Magnetic moments of Tb2VB4 (Ibam)

The starting structure is that of Tb2FeC4 (Ibam), with Fe replaced by V, and C replaced by B.

VASP relaxed the atoms and the lattice in PBE, with PBE PAW potentials (B, V_pv, Tb_3), a 520 eV cutoff, Gaussian smearing of 0.1 eV and 6×6×6 k-points along the computed cell's own vectors. The spins are collinear and spin–orbit coupling is left out, so no moment has an orbital part. An atom's moment is the part within a sphere round it, so the atoms' moments needn't add up to the cell's. In a test, a search of spin orders like the one below ended with antiparallel spins for three in four known antiferromagnets, and with parallel ones for seven in eight ferromagnets.

Computing times, on virtual CPUs of a shared Intel Xeon server
Method | k-points | Work | Runs | Total CPU time
PBE (VASP) | 6×6×6 | 1 cell of 14 atoms, relaxed | 6 | 4.1 h
A total includes any relaxation, mostly from another method's geometry, and further runs for band edges, spin states, other properties or references, whose cells and meshes can differ.

A machine-learned potential finds that the relaxed structure, once disturbed, distorts and gains about 231 meV per atom or more. The 4f electrons of Tb are frozen in the core, as in Tb³⁺, so no computed moment includes theirs. By Hund's rules the free ion has 9 μB, from spin and orbit together, and a crystal's field can lower that. The PBE formation energy is against the pure elements, each relaxed by the same method, and has no fitted corrections. In a test on known compounds, such values lay typically 0.05 eV per atom from measured enthalpies, and over 0.18 in one case of ten.

The crystal is orthorhombic, Ibam (No. 72), with a = 8.332 Å, b = 10.049 Å, c = 5.239 Å. These and the sites are of the conventional cell, and the computed one has 14 atoms.

Element | Site | Position | Spin moment in PBE, without the 4f electrons of Tb (μB)
B | 8j | 0.1444, 0.3672, 0 | 0.00
B | 8j | 0.3271, 0.4074, 0 | 0.00
V | 4a | 0, 0, 1/4 | 0.01
Tb | 8j | 0.3349, 0.1388, 0 | 0.00

Property | Method and value
Net spin moment of the 14-atom cell, without the 4f electrons of Tb | PBE gives 0.02 μB
Formation energy | PBE gives 0.071 eV/atom
Volume | PBE gives 15.67 Å³ per atom

In PBE the state given has no atom with a moment of 0.1 μB or more, and no gap or one of under 0.1 eV. Its spins started with sizes of 2.5 μB on V. The crystal was first relaxed from a start with parallel spins, and two other patterns of signs were then tried at that geometry. The first state is the one given. The nearest other had no atom with a moment of 0.1 μB or more, with a net moment of 0.00 μB for this cell, and lay within 1 meV per atom of V of it, above or below. So small a difference leaves the true order open. The relaxation kept the symmetry of the atoms and their starting spins. Any distortions of under 0.02 Å were then averaged out.

As the formation energy is positive, the crystal is unstable against its elements in this method.